Computed properties of Ru2NiCu (R3m)

Ru2NiCu was built from Co2NiCu (R3m; itself made from Cu by substitution) by replacing Co by Ru.

How was it computed?
Structure relaxed by PBEsol in the program VASP. Relaxed separately: the machine-learned potential PET-OMat-S.

Computing times, on virtual CPUs of a shared Intel Xeon server
Method | k-points | One run
PBEsol (VASP) | 16×16×16 | 70 s on 4 CPUs
SCAN (VASP) | 16×16×16 | 21 min on 2 CPUs
PET-OMat-S | n/a | under 1 s on 1 CPU
One run is the wall time to compute the 4-atom cell from scratch, at fixed geometry with those k-points, plus any analysis of its bands, orbitals and charges, which differs between methods.

The properties listed below are for a state with no moment on Ni. The Fermi velocity is from interpolated bands, which at times puts it 10 to 20% too low. The density of states is a broadened average over interpolated bands, and can be 20% or more from the value at the Fermi level itself.

What does the calculation predict?
Property | PBEsol | PET-OMat-S
Formation energy (eV/atom) | 0.152 | 0.149
Volume per atom (Å³) | 12.38 | 12.81
Bulk modulus (GPa) | n/a | 211
Density of states at E_F (states/eV per atom) | 1.13 | n/a
Mean Fermi velocity (10⁵ m/s) | 3.3 | n/a

It has no band gap in PBEsol, and the states at the Fermi level are mainly Ru d and Ni d.

What is known of its stability?
At 0 K, PET-OMat-S finds no imaginary vibration in a supercell of 64 atoms. In PBEsol it is unstable against its elements.

Where are the atoms?
The crystal is trigonal (R3m). Its primitive cell in fractional coordinates:
a, b, c = 2.623, 2.623, 8.445 Å; α, β, γ = 90°, 98.93°, 120°
Ru 0.4986 0.2493 0.7479
Ru 0.9973 0.4987 0.496
Ni 0.4978 0.7489 0.2467
Cu 0.0063 0.0031 0.0094